Relaxed structures: MgScGa6

In MgScGa6, every Ga atom was replaced by Al, Si, In or Sn. Each began in the structure of MgScGa6, and the atoms and the lattice relaxed within its symmetry.

MgScGa6 (P4/mmm), relaxed in PBEsol (VASP):
{"group": "P4/mmm", "cell": {"a": 5.783, "c": 4.082}, "sites": [["Ga", "2f", 0, 0.5, 0], ["Ga", "4k", 0.2511, 0.2511, 0.5], ["Mg", "1c", 0.5, 0.5, 0], ["Sc", "1a", 0, 0, 0]]}

MgScGa6 (P4/mmm), relaxed in SOGGA11 (VASP):
{"group": "P4/mmm", "cell": {"a": 5.945, "c": 4.227}, "sites": [["Ga", "2f", 0, 0.5, 0], ["Ga", "4k", 0.252, 0.252, 0.5], ["Mg", "1c", 0.5, 0.5, 0], ["Sc", "1a", 0, 0, 0]]}

MgScAl6 (P4/mmm), relaxed in PBEsol (VASP):
{"group": "P4/mmm", "cell": {"a": 5.801, "c": 4.087}, "sites": [["Al", "2f", 0, 0.5, 0], ["Al", "4k", 0.2502, 0.2502, 0.5], ["Mg", "1c", 0.5, 0.5, 0], ["Sc", "1a", 0, 0, 0]]}

MgScAl6 (P4/mmm), relaxed in SOGGA11 (VASP):
{"group": "P4/mmm", "cell": {"a": 5.934, "c": 4.182}, "sites": [["Al", "2f", 0, 0.5, 0], ["Al", "4k", 0.2508, 0.2508, 0.5], ["Mg", "1c", 0.5, 0.5, 0], ["Sc", "1a", 0, 0, 0]]}

MgScSi6 (P4/mmm), unstable to distortion according to a learned potential, relaxed in PBEsol (VASP):
{"group": "P4/mmm", "cell": {"a": 5.586, "c": 3.933}, "sites": [["Mg", "1c", 0.5, 0.5, 0], ["Sc", "1a", 0, 0, 0], ["Si", "2f", 0, 0.5, 0], ["Si", "4k", 0.2586, 0.2586, 0.5]]}

MgScSi6 (P4/mmm), unstable to distortion according to a learned potential, relaxed in SOGGA11 (VASP):
{"group": "P4/mmm", "cell": {"a": 5.826, "c": 4.064}, "sites": [["Mg", "1c", 0.5, 0.5, 0], ["Sc", "1a", 0, 0, 0], ["Si", "2f", 0, 0.5, 0], ["Si", "4k", 0.2637, 0.2637, 0.5]]}

MgScIn6 (P4/mmm), relaxed in PBEsol (VASP):
{"group": "P4/mmm", "cell": {"a": 6.392, "c": 4.486}, "sites": [["In", "2f", 0, 0.5, 0], ["In", "4k", 0.2497, 0.2497, 0.5], ["Mg", "1c", 0.5, 0.5, 0], ["Sc", "1a", 0, 0, 0]]}

MgScIn6 (P4/mmm), relaxed in SOGGA11 (VASP):
{"group": "P4/mmm", "cell": {"a": 6.58, "c": 4.623}, "sites": [["In", "2f", 0, 0.5, 0], ["In", "4k", 0.2502, 0.2502, 0.5], ["Mg", "1c", 0.5, 0.5, 0], ["Sc", "1a", 0, 0, 0]]}

MgScSn6 (P4/mmm), relaxed in PBEsol (VASP):
{"group": "P4/mmm", "cell": {"a": 6.493, "c": 4.589}, "sites": [["Mg", "1c", 0.5, 0.5, 0], ["Sc", "1a", 0, 0, 0], ["Sn", "2f", 0, 0.5, 0], ["Sn", "4k", 0.2542, 0.2542, 0.5]]}

MgScSn6 (P4/mmm), relaxed in SOGGA11 (VASP):
{"group": "P4/mmm", "cell": {"a": 6.641, "c": 4.689}, "sites": [["Mg", "1c", 0.5, 0.5, 0], ["Sc", "1a", 0, 0, 0], ["Sn", "2f", 0, 0.5, 0], ["Sn", "4k", 0.2555, 0.2555, 0.5]]}

MgScSi6 (P4/mmm), held on the lattice of MgScGa6, relaxed in r2SCAN (VASP):
{"group": "P4/mmm", "cell": {"a": 5.8, "c": 4.104}, "sites": [["Mg", "1c", 0.5, 0.5, 0], ["Sc", "1a", 0, 0, 0], ["Si", "2f", 0, 0.5, 0], ["Si", "4k", 0.2647, 0.2647, 0.5]]}

MgScSi6 (P4/mmm), held on the lattice of MgScGa6, relaxed in PBEsol (VASP):
{"group": "P4/mmm", "cell": {"a": 5.783, "c": 4.082}, "sites": [["Mg", "1c", 0.5, 0.5, 0], ["Sc", "1a", 0, 0, 0], ["Si", "2f", 0, 0.5, 0], ["Si", "4k", 0.2611, 0.2611, 0.5]]}

MgScSi6 (P4/mmm), held on the lattice of MgScGa6, relaxed in SOGGA11 (VASP):
{"group": "P4/mmm", "cell": {"a": 5.945, "c": 4.227}, "sites": [["Mg", "1c", 0.5, 0.5, 0], ["Sc", "1a", 0, 0, 0], ["Si", "2f", 0, 0.5, 0], ["Si", "4k", 0.2654, 0.2654, 0.5]]}
